Relaxed structures: WMoSSe3

A uniaxial stress strained WMoSSe3 along [11-20]. Positive strain is tensile. The atoms and the rest of the lattice relaxed, so that the only stress is the imposed one.

WMoSSe3 (P3m1), -1% uniaxial strain along [11-20], relaxed in PBE+D3(BJ) (VASP):
{"group": "Cm", "cell": {"a": 5.634, "b": 3.215, "c": 12.601, "beta": 90.0}, "sites": [["Mo", "2a", 0.3336, 0, 0.7426], ["S", "2a", 0.001, 0, 0.6218], ["Se", "2a", 0.0009, 0, 0.8779], ["Se", "2a", 0.3323, 0, 0.1173], ["Se", "2a", 0.3324, 0, 0.3879], ["W", "2a", 0.4998, 0.5, 0.2525]]}

WMoSSe3 (P3m1), +1% uniaxial strain along [11-20], relaxed in PBE+D3(BJ) (VASP):
{"group": "Cm", "cell": {"a": 5.612, "b": 3.28, "c": 12.562, "beta": 90.0}, "sites": [["Mo", "2a", 0.1668, 0.5, 0.2574], ["S", "2a", 0.001, 0, 0.3779], ["Se", "2a", 0.0009, 0, 0.1224], ["Se", "2a", 0.1657, 0.5, 0.8823], ["Se", "2a", 0.1657, 0.5, 0.6125], ["W", "2a", 0.4999, 0.5, 0.7475]]}

WMoSSe3 (P3m1), +2% uniaxial strain along [11-20], relaxed in PBE+D3(BJ) (VASP):
{"group": "Cm", "cell": {"a": 5.6, "b": 3.312, "c": 12.542, "beta": 90.0}, "sites": [["Mo", "2a", 0.1672, 0.5, 0.7427], ["S", "2a", 0.0021, 0, 0.6223], ["Se", "2a", 0.002, 0, 0.8774], ["Se", "2a", 0.1645, 0.5, 0.1179], ["Se", "2a", 0.1645, 0.5, 0.3873], ["W", "2a", 0.4996, 0.5, 0.2525]]}

WMoSSe3 (P3m1), +2% uniaxial strain along [11-20], other dimensions held, relaxed in PBE+D3(BJ) (VASP):
{"group": "Cm", "cell": {"a": 5.624, "b": 3.312, "c": 12.581, "beta": 90.0}, "sites": [["Mo", "2a", 0.1671, 0.5, 0.7427], ["S", "2a", 0.0017, 0, 0.6228], ["Se", "2a", 0.0016, 0, 0.8769], ["Se", "2a", 0.1649, 0.5, 0.1184], ["Se", "2a", 0.1649, 0.5, 0.3867], ["W", "2a", 0.4997, 0.5, 0.2525]]}
